Co2PCl (R3m)

Co2PCl was derived from Ni2PCl (R3m; itself made from NiTe by substitution) by replacing Ni by Co.

How was it computed?
rev-vdW-DF2: plane-wave DFT (VASP), gave the structure

Computing times, on virtual CPUs of a shared server
Method | k-points | One run
rev-vdW-DF2 (VASP) | 13×13×13 | 4.9 min on 2 CPUs
One run is the wall time to compute the 4-atom cell from scratch, at fixed geometry with those k-points, plus any analysis of its bands, orbitals and charges, which differs between methods.

A machine-learned potential finds that this structure, once disturbed, distorts and gains at least 44 meV per atom. The density of states is a broadened average over interpolated bands, and can be 20% or more from the value at the Fermi level itself. The formation energy's elemental references include orthorhombic P. The Fermi velocity is from interpolated bands, which at times puts it 10 to 20% too low. Bulk Co2PCl was computed with parallel spins. At its relaxed geometry under rev-vdW-DF2, the lower of two antiparallel starts ends within 15 meV per magnetic atom, so the true order is left open.

Where are the atoms?
The crystal is trigonal (R3m). Its primitive cell in POSCAR format:
Co2PCl
1.0
-3.4204 0 0
1.7102 -2.9621 0
1.7102 0.9874 6.5214
P Cl Co
1 1 2
Direct
0.5004 0.7502 0.2506
0.5275 0.2637 0.7912
0.2394 0.1197 0.359
0.7328 0.8664 0.5991

What does the calculation predict?
Formation energy (eV/atom): rev-vdW-DF2 gives −0.181
Spin moment per atom (μB): rev-vdW-DF2 gives 0.37
Volume per atom (Å³): rev-vdW-DF2 gives 16.52
Density of states at E_F (states/eV per atom): rev-vdW-DF2 gives 0.49
Mean Fermi velocity (10⁵ m/s): rev-vdW-DF2 gives 2.4

It has no band gap in rev-vdW-DF2, and the states at the Fermi level are mainly Co d.